Relaxed structures: Nb5Si3

The amount of Au in Nb5Si3 was varied, by putting it in place of one Nb atom (11-fold site) in cells of 32 and 16 atoms. In each cell the atoms and the lattice relaxed.

Au substituting for Nb (11-fold site) in Nb5Si3 (I4/mcm), 5% Au, relaxed in r2SCAN:
32
Lattice="-3.2986 3.2957 5.9398 3.2957 -3.2986 5.9398 6.5975 6.5975 -0.0033" pbc="T T T"
Nb 2.228 1.091 1.746
Nb 4.44 5.512 1.732
Si 0.015 0 2.958
Si 3.319 3.311 2.968
Nb 2.224 -1.074 4.174
Nb 4.421 1.124 4.169
Nb 1.112 2.166 4.188
Nb 5.508 4.397 4.154
Nb 2.229 5.526 4.169
Nb 4.401 7.698 4.155
Nb 0.01 0.005 5.924
Si -0.84 2.457 5.924
Nb 3.308 3.308 5.929
Si 7.429 4.132 5.891
Si 0.866 4.163 5.911
Si 4.154 5.758 5.914
Si 2.461 7.451 5.914
Si 4.158 -0.824 5.953
Si 2.473 0.861 5.953
Si 5.715 2.418 6.009
Nb 2.137 -1.16 7.671
Nb 1.089 2.227 7.686
Nb 5.51 4.438 7.672
Nb 2.222 5.519 7.698
Nb 4.41 7.707 7.685
Au 4.14 0.843 8
Si -0.001 0.014 8.898
Si 3.31 3.317 8.908
Nb 2.164 1.11 10.128
Nb 4.396 5.506 10.093
Nb 0.003 0.009 11.863
Nb 3.306 3.307 11.869

Au substituting for Nb (11-fold site) in Nb5Si3 (I4/mcm), 5% Au, relaxed in PBEsol:
32
Lattice="-3.279 3.2797 5.8986 3.2797 -3.279 5.8986 6.5579 6.5579 0.0008" pbc="T T T"
Nb 2.219 1.078 1.741
Nb 4.413 5.484 1.731
Si 0.017 -0.001 2.941
Si 3.3 3.291 2.946
Nb 2.215 -1.064 4.142
Nb 4.393 1.114 4.136
Nb 5.478 4.365 4.127
Nb 2.219 5.498 4.134
Nb 4.373 7.652 4.124
Nb 1.103 2.16 4.151
Si 4.14 -0.826 5.91
Nb 0.011 0.006 5.886
Si 2.453 0.861 5.91
Si -0.841 2.439 5.882
Nb 3.288 3.29 5.89
Si 0.866 4.145 5.869
Si 7.391 4.111 5.857
Si 4.135 5.721 5.876
Si 2.441 7.415 5.876
Si 5.672 2.393 5.983
Nb 2.134 -1.145 7.628
Nb 1.078 2.219 7.64
Nb 5.484 4.413 7.63
Nb 4.38 7.659 7.643
Nb 2.211 5.491 7.652
Au 4.136 0.857 7.925
Si 0 0.017 8.84
Si 3.292 3.3 8.844
Nb 2.16 1.103 10.05
Nb 4.365 5.478 10.026
Nb 0.006 0.012 11.785
Nb 3.29 3.288 11.788

Au substituting for Nb (11-fold site) in Nb5Si3 (I4/mcm), 5% Au, relaxed in r2SCAN+SOC:
32
Lattice="-3.2987 3.2942 5.9389 3.2942 -3.2987 5.9389 6.5969 6.5969 -0.0051" pbc="T T T"
Nb 2.227 1.09 1.745
Nb 4.44 5.511 1.73
Si 0.015 0 2.958
Si 3.316 3.312 2.965
Nb 2.223 -1.073 4.175
Nb 4.42 1.124 4.167
Nb 1.111 2.167 4.187
Nb 5.506 4.396 4.151
Nb 2.226 5.523 4.165
Nb 4.4 7.697 4.153
Nb 0.01 0.004 5.923
Si -0.841 2.456 5.924
Nb 3.307 3.307 5.929
Si 7.427 4.131 5.889
Si 0.865 4.162 5.911
Si 4.153 5.756 5.911
Si 2.46 7.449 5.911
Si 4.157 -0.823 5.953
Si 2.473 0.86 5.953
Si 5.714 2.417 6.008
Nb 2.136 -1.161 7.67
Nb 1.088 2.225 7.684
Nb 5.509 4.437 7.669
Nb 2.221 5.518 7.696
Nb 4.409 7.705 7.682
Au 4.134 0.838 7.996
Si -0.003 0.013 8.897
Si 3.309 3.314 8.904
Nb 2.165 1.109 10.126
Nb 4.394 5.504 10.09
Nb 0.002 0.008 11.862
Nb 3.304 3.305 11.867

Au substituting for Nb (11-fold site) in Nb5Si3 (I4/mcm), 10% Au, relaxed in r2SCAN:
16
Lattice="-6.61 -0.0029 0.01 -0.0029 -6.61 0.01 3.2975 3.2975 5.9188" pbc="T T T"
Si -4.175 -0.871 0.071
Nb -4.373 -5.476 1.728
Nb -1.147 -4.45 1.737
Nb -2.169 -1.066 1.718
Au 0.856 -2.448 2.034
Si 0.027 0.013 2.945
Si -3.293 -3.28 2.955
Nb -1.13 -2.196 4.168
Nb 2.245 -1.058 4.166
Nb -2.18 1.124 4.15
Nb 1.11 2.177 4.158
Nb -3.293 -3.291 5.916
Si 0.844 -2.46 5.861
Si -2.442 -0.827 5.921
Nb 0.015 0.013 5.906
Si 2.48 0.865 5.911

Au substituting for Nb (11-fold site) in Nb5Si3 (I4/mcm), 10% Au, relaxed in PBEsol:
16
Lattice="-6.5716 0.0023 0.0051 0.0023 -6.5716 0.0051 3.2801 3.2801 5.8791" pbc="T T T"
Si -4.163 -0.876 0.08
Nb -4.337 -5.446 1.719
Nb -1.13 -4.417 1.727
Nb -2.161 -1.052 1.714
Au 0.87 -2.417 2
Si -3.271 -3.256 2.928
Si 0.028 0.014 2.923
Nb -1.113 -2.188 4.129
Nb 2.241 -1.046 4.127
Nb -2.167 1.12 4.112
Nb 1.097 2.172 4.124
Si 0.849 -2.438 5.815
Nb -3.271 -3.267 5.87
Si -2.418 -0.824 5.872
Nb 0.018 0.014 5.865
Si 2.461 0.866 5.867

Au substituting for Nb (11-fold site) in Nb5Si3 (I4/mcm), 10% Au, relaxed in r2SCAN+SOC:
16
Lattice="-6.6086 -0.0042 0.0115 -0.0042 -6.6086 0.0115 3.2961 3.2961 5.9148" pbc="T T T"
Si -4.174 -0.871 0.074
Nb -4.372 -5.475 1.73
Nb -1.147 -4.45 1.738
Nb -2.168 -1.066 1.719
Au 0.851 -2.451 2.031
Si 0.028 0.011 2.943
Si -3.296 -3.279 2.954
Nb -2.179 1.123 4.149
Nb -1.13 -2.197 4.166
Nb 2.242 -1.06 4.163
Nb 1.109 2.177 4.155
Nb -3.294 -3.293 5.917
Si 0.842 -2.46 5.859
Si -2.443 -0.828 5.919
Nb 0.014 0.012 5.906
Si 2.479 0.863 5.908
